Relaxed structures: SnSe2

In a sheet of SnSe2, every Sn atom was replaced by V or Zr. Each began in the structure of SnSe2, and the atoms and the in-plane lattice relaxed within its symmetry.

A sheet of ZrSe2, held on the lattice of SnSe2, relaxed in PBE (VASP):
3
Lattice="3.869 0 0 -1.9345 3.3507 0 0 0 16.1901" pbc="T T F"
Se 0 2.234 6.543
Zr 0 0 8.095
Se 1.935 1.117 9.647
